Relaxed structures: CaCl2

In CaCl2, every Ca atom was replaced by Mg, Sr or Cd. Each began in the structure of CaCl2, and the atoms and the lattice relaxed within its symmetry.

CaCl2 (P42/mnm), relaxed in HSE06 (VASP):
{"group": "P4_2/mnm", "cell": {"a": 6.431, "c": 4.192}, "sites": [["Ca", "2a", 0, 0, 0], ["Cl", "4f", 0.1963, 0.8037, 0.5]]}

MgCl2 (P42/mnm), relaxed in HSE06 (VASP):
{"group": "P4_2/mnm", "cell": {"a": 5.962, "c": 3.707}, "sites": [["Cl", "4f", 0.1959, 0.8041, 0.5], ["Mg", "2a", 0, 0, 0]]}

SrCl2 (P42/mnm), relaxed in HSE06 (VASP):
{"group": "P4_2/mnm", "cell": {"a": 6.728, "c": 4.49}, "sites": [["Cl", "4f", 0.1945, 0.8055, 0.5], ["Sr", "2a", 0, 0, 0]]}

SrCl2 (P42/mnm), relaxed in PBEsol (VASP):
{"group": "P4_2/mnm", "cell": {"a": 6.642, "c": 4.446}, "sites": [["Cl", "4f", 0.1944, 0.8056, 0.5], ["Sr", "2a", 0, 0, 0]]}

SrCl2 (P42/mnm), relaxed in r2SCAN (VASP):
{"group": "P4_2/mnm", "cell": {"a": 6.706, "c": 4.481}, "sites": [["Cl", "4f", 0.195, 0.805, 0.5], ["Sr", "2a", 0, 0, 0]]}

CdCl2 (P42/mnm), relaxed in HSE06 (VASP):
{"group": "P4_2/mnm", "cell": {"a": 6.275, "c": 3.94}, "sites": [["Cd", "2a", 0, 0, 0], ["Cl", "4f", 0.1946, 0.8054, 0.5]]}

CdCl2 (P42/mnm), relaxed in PBEsol (VASP):
{"group": "P4_2/mnm", "cell": {"a": 6.19, "c": 3.904}, "sites": [["Cd", "2a", 0, 0, 0], ["Cl", "4f", 0.1958, 0.8042, 0.5]]}

SrCl2 (P42/mnm), held on the lattice of CaCl2, relaxed in HSE06 (VASP):
{"group": "P4_2/mnm", "cell": {"a": 6.431, "c": 4.192}, "sites": [["Cl", "4f", 0.1989, 0.8011, 0.5], ["Sr", "2a", 0, 0, 0]]}

SrCl2 (P42/mnm), held on the lattice of CaCl2, relaxed in PBEsol (VASP):
{"group": "P4_2/mnm", "cell": {"a": 6.347, "c": 4.139}, "sites": [["Cl", "4f", 0.199, 0.801, 0.5], ["Sr", "2a", 0, 0, 0]]}

SrCl2 (P42/mnm), held on the lattice of CaCl2, relaxed in r2SCAN (VASP):
{"group": "P4_2/mnm", "cell": {"a": 6.406, "c": 4.17}, "sites": [["Cl", "4f", 0.1994, 0.8006, 0.5], ["Sr", "2a", 0, 0, 0]]}
